Relaxed structures: In3Ga3PSb5

One point defect at a time was put into In3Ga3PSb5: P-on-Sb antisite (site 4 of 5); H interstitial. The perfect cell has 36 atoms. Its lattice was held, and the atoms relaxed.

In3Ga3PSb5 (Cm), relaxed in r2SCAN:
{"group": "Cm", "cell": {"a": 14.577, "b": 4.408, "c": 12.479, "beta": 115.15}, "sites": [["Ga", "2a", 0.003, 0, 0.4951], ["Ga", "2a", 0.1684, 0.5, 0.3284], ["Ga", "2a", 0.486, 0.5, 0.0073], ["In", "2a", 0.1736, 0.5, 0.8497], ["In", "2a", 0.3338, 0, 0.1549], ["In", "2a", 0.3362, 0, 0.6653], ["P", "2a", 0.3381, 0.5, 0.0432], ["Sb", "2a", 0.0077, 0.5, 0.3765], ["Sb", "2a", 0.1592, 0, 0.2037], ["Sb", "2a", 0.1607, 0, 0.7053], ["Sb", "2a", 0.3359, 0.5, 0.5276], ["Sb", "2a", 0.4975, 0, 0.8929]]}

In3Ga3PSb5 (Cm), relaxed in PBEsol:
{"group": "Cm", "cell": {"a": 14.521, "b": 4.388, "c": 12.423, "beta": 115.14}, "sites": [["Ga", "2a", 0.0031, 0, 0.4951], ["Ga", "2a", 0.1682, 0.5, 0.3283], ["Ga", "2a", 0.4857, 0.5, 0.0074], ["In", "2a", 0.1741, 0.5, 0.8506], ["In", "2a", 0.3336, 0, 0.1546], ["In", "2a", 0.3363, 0, 0.6659], ["P", "2a", 0.338, 0.5, 0.0435], ["Sb", "2a", 0.0074, 0.5, 0.3759], ["Sb", "2a", 0.1592, 0, 0.2031], ["Sb", "2a", 0.1608, 0, 0.7054], ["Sb", "2a", 0.3358, 0.5, 0.5273], ["Sb", "2a", 0.4978, 0, 0.8928]]}

In3Ga3PSb5 (Cm), relaxed in r2SCAN+SOC:
{"group": "Cm", "cell": {"a": 14.579, "b": 4.407, "c": 12.481, "beta": 115.15}, "sites": [["Ga", "2a", 0.003, 0, 0.495], ["Ga", "2a", 0.1683, 0.5, 0.3285], ["Ga", "2a", 0.486, 0.5, 0.0074], ["In", "2a", 0.1737, 0.5, 0.8499], ["In", "2a", 0.3338, 0, 0.1547], ["In", "2a", 0.3361, 0, 0.6655], ["P", "2a", 0.3382, 0.5, 0.0431], ["Sb", "2a", 0.0075, 0.5, 0.3763], ["Sb", "2a", 0.1593, 0, 0.2037], ["Sb", "2a", 0.1606, 0, 0.7053], ["Sb", "2a", 0.3358, 0.5, 0.5276], ["Sb", "2a", 0.4976, 0, 0.8929]]}

A neutral P-on-Sb antisite (site 4 of 5) in In3Ga3PSb5 (Cm), 36-atom cell, relaxed in r2SCAN:
36
Lattice="7.2885 -6.612 -0.0006 7.2885 6.612 -0.0006 -5.3016 0 11.2966" pbc="T T T"
Ga 7.054 -2.201 0.086
Ga 14.357 0 0.07
Ga 7.054 2.201 0.086
P 4.708 -2.204 0.488
P 11.994 0 0.481
P 4.708 2.204 0.488
In 4.038 -4.404 1.753
In 4.08 0 1.768
In 4.038 4.404 1.753
Sb 8.523 -2.197 2.349
Sb 1.255 0 2.307
Sb 8.523 2.197 2.349
Ga 0.685 -2.184 3.73
Ga 0.685 2.184 3.73
Ga 8.109 0 3.877
Sb 5.352 -4.43 4.277
Sb 5.462 0 4.28
Sb 5.352 4.43 4.277
Ga 4.703 -2.195 5.596
Ga 11.771 0 5.607
Ga 4.703 2.195 5.596
P 9.385 0 5.947
Sb 2.091 -2.226 5.971
Sb 2.091 2.226 5.971
In 8.725 -2.055 7.406
In 8.725 2.055 7.406
In 1.31 0 7.508
Sb 5.948 -2.186 7.945
Sb -1.478 0 7.935
Sb 5.948 2.186 7.945
In -1.946 -2.215 9.588
In 5.313 0 9.585
In -1.946 2.215 9.588
Sb 2.53 -4.412 10.043
Sb 2.53 4.412 10.043
Sb 2.504 0 10.071

A neutral P-on-Sb antisite (site 4 of 5) in In3Ga3PSb5 (Cm), 36-atom cell, relaxed in PBEsol:
36
Lattice="7.2603 -6.5819 0.001 7.2603 6.5819 0.001 -5.2787 0 11.2456" pbc="T T T"
Ga 7.026 -2.194 0.09
Ga 14.297 0 0.071
Ga 7.026 2.194 0.09
P 4.688 -2.195 0.489
P 11.945 0 0.485
P 4.688 2.195 0.489
In 4.02 -4.384 1.744
In 4.02 4.384 1.744
In 4.064 0 1.758
Sb 8.492 -2.186 2.337
Sb 1.254 0 2.289
Sb 8.492 2.186 2.337
Ga 0.681 -2.173 3.713
Ga 0.681 2.173 3.713
Ga 8.084 0 3.863
Sb 5.331 -4.411 4.255
Sb 5.446 0 4.253
Sb 5.331 4.411 4.255
Ga 4.686 -2.183 5.573
Ga 11.722 0 5.586
Ga 4.686 2.183 5.573
Sb 2.083 -2.214 5.944
P 9.347 0 5.925
Sb 2.083 2.214 5.944
In 8.695 -2.044 7.378
In 8.695 2.044 7.378
In 1.304 0 7.481
Sb 5.93 -2.175 7.91
Sb -1.472 0 7.899
Sb 5.93 2.175 7.91
In -1.935 -2.207 9.554
In 5.294 0 9.554
In -1.935 2.207 9.554
Sb 2.527 -4.391 9.995
Sb 2.5 0 10.026
Sb 2.527 4.391 9.995

A neutral H interstitial in In3Ga3PSb5 (Cm), 36-atom cell, relaxed in r2SCAN:
37
Lattice="7.2885 -6.612 -0.0006 7.2885 6.612 -0.0006 -5.3016 0 11.2966" pbc="T T T"
Ga 14.34 0.046 0.141
Ga 7.052 2.158 0.142
Ga 7.204 -2.204 0.203
P 12.002 -0.009 0.521
P 4.713 2.213 0.521
P 4.889 -2.204 0.766
In 4.042 0.064 1.807
In 11.331 2.14 1.806
In 4.101 4.408 1.798
Sb 1.251 -0.003 2.344
Sb 8.54 2.207 2.343
Sb 8.621 -2.204 2.413
Ga 0.72 -2.204 3.736
Ga 8.032 0.013 3.764
Ga 0.744 2.191 3.764
Sb 5.43 -4.395 4.271
Sb 5.43 -0.013 4.271
Sb 5.429 4.408 4.303
Ga 4.72 -2.204 5.604
Ga -2.571 0.026 5.581
Ga 4.717 2.178 5.58
Sb 2.121 -2.204 5.963
Sb 9.406 0.015 6.017
Sb 2.118 2.189 6.018
In 8.617 -2.204 7.515
In 1.42 -4.372 7.554
In 1.42 -0.036 7.554
Sb -1.363 0.087 7.94
Sb 5.926 2.117 7.94
Sb 5.866 -2.204 7.991
In 4.898 4.408 9.061
In 5.311 -0.017 9.654
In -1.977 2.221 9.654
Sb 2.529 -4.393 10.136
Sb 2.529 -0.015 10.136
Sb 2.366 4.408 10.147
H -0.937 -2.204 10.727

A neutral H interstitial in In3Ga3PSb5 (Cm), 36-atom cell, relaxed in PBEsol:
37
Lattice="7.2603 -6.5819 0.001 7.2603 6.5819 0.001 -5.2787 0 11.2456" pbc="T T T"
Ga 14.282 0.052 0.145
Ga 7.022 2.142 0.144
Ga 7.174 -2.194 0.207
P 11.951 -0.01 0.526
P 4.69 2.204 0.525
P 4.864 -2.194 0.764
In 4.024 0.06 1.794
In 11.284 2.134 1.795
In 4.085 4.388 1.793
Sb 1.248 -0.002 2.333
Sb 8.509 2.196 2.334
Sb 8.591 -2.194 2.407
Ga 0.72 -2.194 3.719
Ga 0.746 2.18 3.75
Ga 8.006 0.014 3.751
Sb 5.411 -4.373 4.246
Sb 5.411 -0.015 4.246
Sb 5.409 4.388 4.285
Ga 4.708 -2.194 5.58
Ga -2.559 0.028 5.553
Ga 4.701 2.166 5.554
Sb 2.117 -2.194 5.938
Sb 9.371 0.016 5.999
Sb 2.111 2.178 5.998
In 1.417 -4.349 7.525
In 1.417 -0.039 7.525
In 1.333 4.388 7.489
Sb -1.354 0.093 7.905
Sb 5.906 2.101 7.906
Sb 5.85 -2.194 7.959
In 4.869 4.388 9.013
In 5.295 -0.019 9.617
In -1.965 2.213 9.616
Sb 2.525 -4.37 10.091
Sb 2.525 -0.018 10.091
Sb 2.351 4.388 10.113
H -0.936 -2.194 10.653

A neutral H interstitial in In3Ga3PSb5 (Cm), 36-atom cell, relaxed in r2SCAN+SOC:
37
Lattice="7.2895 -6.6108 -0.0008 7.2895 6.6108 -0.0008 -5.3027 0 11.2982" pbc="T T T"
Ga 14.343 0.045 0.14
Ga 7.053 2.158 0.141
Ga 7.205 -2.204 0.202
P 12.004 -0.009 0.521
P 4.714 2.213 0.521
P 4.89 -2.204 0.769
In 4.044 0.065 1.807
In 11.333 2.139 1.806
In 4.102 4.407 1.798
Sb 1.252 -0.004 2.344
Sb 8.542 2.207 2.343
Sb 8.622 -2.204 2.412
Ga 0.721 -2.204 3.738
Ga 8.033 0.013 3.762
Ga 0.743 2.19 3.763
Sb 5.431 -4.395 4.272
Sb 5.431 -0.012 4.272
Sb 5.43 4.407 4.303
Ga 4.719 -2.204 5.605
Ga -2.571 0.026 5.582
Ga 4.718 2.178 5.581
Sb 2.12 -2.204 5.967
Sb 9.407 0.014 6.016
Sb 2.117 2.189 6.017
In 8.617 -2.204 7.514
In 1.42 -4.373 7.555
In 1.42 -0.034 7.555
Sb -1.363 0.088 7.942
Sb 5.927 2.116 7.942
Sb 5.867 -2.204 7.992
In 4.9 4.407 9.062
In 5.312 -0.018 9.655
In -1.978 2.221 9.656
Sb 2.529 -4.393 10.136
Sb 2.529 -0.014 10.136
Sb 2.366 4.407 10.146
H -0.94 -2.204 10.732
